Relaxed structures: ZrW2MoS8

In ZrW2MoS8, a fraction x of the S atoms was replaced by Se. Every composition used one cell of 12 atoms with 8 of these sites, and the atoms and the lattice relaxed.

ZrW2MoS8 (Pmm2), relaxed in rev-vdW-DF2 (VASP):
{"group": "Pmm2", "cell": {"a": 3.245, "b": 12.241, "c": 5.678}, "sites": [["Mo", "1c", 0.5, 0, 0.1681], ["S", "2g", 0, 0.1259, 0.3348], ["S", "2g", 0, 0.3644, 0.6543], ["S", "2h", 0.5, 0.1257, 0.8336], ["S", "2h", 0.5, 0.3732, 0.1801], ["W", "1a", 0, 0, 0.6657], ["W", "1b", 0, 0.5, 0.3412], ["Zr", "1d", 0.5, 0.5, 0.8191]]}

ZrW2MoSe3S5 (Pm), relaxed in rev-vdW-DF2 (VASP):
{"group": "Pm", "cell": {"a": 5.744, "b": 3.289, "c": 12.618, "beta": 90.0}, "sites": [["Mo", "1b", 0.1651, 0.5, 0.0026], ["S", "1a", 0.3271, 0, 0.125], ["S", "1a", 0.3288, 0, 0.8817], ["S", "1a", 0.6627, 0, 0.6289], ["S", "1b", 0.1848, 0.5, 0.3799], ["S", "1b", 0.8278, 0.5, 0.1216], ["Se", "1a", 0.6625, 0, 0.3536], ["Se", "1b", 0.1864, 0.5, 0.6354], ["Se", "1b", 0.8268, 0.5, 0.8687], ["W", "1a", 0.348, 0, 0.499], ["W", "1a", 0.6554, 0, 0.0032], ["Zr", "1b", 0.8246, 0.5, 0.5005]]}

ZrW2MoSe5S3 (Pm), relaxed in rev-vdW-DF2 (VASP):
{"group": "Pm", "cell": {"a": 5.789, "b": 3.322, "c": 12.796, "beta": 91.23}, "sites": [["Mo", "1b", 0.8404, 0.5, 0.0016], ["S", "1a", 0.6679, 0, 0.8849], ["S", "1b", 0.1805, 0.5, 0.1177], ["S", "1b", 0.8062, 0.5, 0.379], ["Se", "1a", 0.3285, 0, 0.3538], ["Se", "1a", 0.3397, 0, 0.6368], ["Se", "1a", 0.6819, 0, 0.1345], ["Se", "1b", 0.1691, 0.5, 0.8693], ["Se", "1b", 0.8192, 0.5, 0.6294], ["W", "1a", 0.3435, 0, 0.0016], ["W", "1a", 0.6517, 0, 0.4962], ["Zr", "1b", 0.1714, 0.5, 0.495]]}

ZrW2MoSe7S (Pm), relaxed in rev-vdW-DF2 (VASP):
{"group": "Pm", "cell": {"a": 5.86, "b": 3.36, "c": 12.908, "beta": 90.24}, "sites": [["Mo", "1b", 0.1731, 0.5, 0.003], ["S", "1a", 0.3367, 0, 0.1187], ["Se", "1a", 0.333, 0, 0.8724], ["Se", "1a", 0.655, 0, 0.3598], ["Se", "1a", 0.6583, 0, 0.6389], ["Se", "1b", 0.1765, 0.5, 0.3705], ["Se", "1b", 0.1779, 0.5, 0.628], ["Se", "1b", 0.834, 0.5, 0.8759], ["Se", "1b", 0.836, 0.5, 0.131], ["W", "1a", 0.342, 0, 0.4994], ["W", "1a", 0.662, 0, 0.0032], ["Zr", "1b", 0.8155, 0.5, 0.4991]]}

ZrW2MoSe8 (Pmm2), relaxed in rev-vdW-DF2 (VASP):
{"group": "Pmm2", "cell": {"a": 3.378, "b": 12.953, "c": 5.895}, "sites": [["Mo", "1c", 0.5, 0, 0.1672], ["Se", "2g", 0, 0.1275, 0.3333], ["Se", "2g", 0, 0.3615, 0.6581], ["Se", "2h", 0.5, 0.1272, 0.8332], ["Se", "2h", 0.5, 0.3723, 0.1789], ["W", "1a", 0, 0, 0.6648], ["W", "1b", 0, 0.5, 0.3441], ["Zr", "1d", 0.5, 0.5, 0.817]]}
